Relaxed structures: W3MoS4Se4

Shear strain was applied to W3MoS4Se4 between [001] and [010]. The strain is the decrease of the right angle between them, in hundredths of a radian. Indices refer to the conventional cell of the ordered crystal (Cm). Only the atoms relaxed in the strained cells.

W3MoS4Se4 (Cm), relaxed in PBE+D3(BJ) (VASP):
{"group": "Cm", "cell": {"a": 25.554, "b": 3.216, "c": 5.567, "beta": 102.54}, "sites": [["Mo", "2a", 0.1213, 0.5, 0.9539], ["S", "2a", 0.0598, 0.5, 0.2278], ["S", "2a", 0.0598, 0, 0.7262], ["S", "2a", 0.3136, 0.5, 0.1462], ["S", "2a", 0.4389, 0.5, 0.2712], ["Se", "2a", 0.19, 0.5, 0.3554], ["Se", "2a", 0.1902, 0, 0.8582], ["Se", "2a", 0.3082, 0, 0.6421], ["Se", "2a", 0.4444, 0, 0.7779], ["W", "2a", 0.1213, 0, 0.4559], ["W", "2a", 0.3762, 0, 0.0483], ["W", "2a", 0.3762, 0.5, 0.5368]]}

W3MoS4Se4 (Cm), +1.5% shear strain between [001] and [010], relaxed in PBE+D3(BJ) (VASP):
12
Lattice="-0.0241 -3.216 0 5.5668 0.0418 -0.0003 2.7873 1.6288 12.4718" pbc="T T T"
Se 4.627 -1.581 1.386
S 1.849 0.01 1.523
W 0.944 -1.6 3.087
W 3.675 0.026 3.087
S 1.849 0.009 4.65
Se 4.627 -1.581 4.785
Se 6.485 -1.554 7.727
Se 3.699 0.034 7.732
W 4.628 -1.573 9.446
Mo 7.412 0.056 9.445
S 6.473 -1.554 10.979
S 3.712 0.035 10.981

W3MoS4Se4 (Cm), +3% shear strain between [001] and [010], relaxed in PBE+D3(BJ) (VASP):
12
Lattice="-0.0482 -3.216 0 5.5668 0.0835 -0.0003 2.7994 1.6496 12.4718" pbc="T T T"
Se 4.615 -1.555 1.386
S 1.849 0.018 1.524
W 0.932 -1.593 3.087
W 3.675 0.05 3.087
S 1.849 0.018 4.65
Se 4.615 -1.555 4.785
Se 6.472 -1.498 7.727
Se 3.699 0.069 7.732
W 4.616 -1.536 9.446
Mo 7.412 0.114 9.445
S 6.461 -1.498 10.979
S 3.711 0.071 10.981

W3MoS4Se4 (Cm), +4.5% shear strain between [001] and [010], relaxed in PBE+D3(BJ) (VASP):
12
Lattice="-0.0724 -3.216 0 5.5668 0.1252 -0.0003 2.8114 1.6704 12.4718" pbc="T T T"
Se 4.604 -1.532 1.386
S 1.851 0.023 1.524
W 0.921 -1.589 3.087
W 3.677 0.071 3.087
S 1.851 0.023 4.65
Se 4.604 -1.532 4.785
Se 6.459 -1.44 7.728
Se 3.697 0.107 7.732
W 4.603 -1.497 9.446
Mo 7.411 0.174 9.445
S 6.448 -1.44 10.979
S 3.71 0.109 10.981
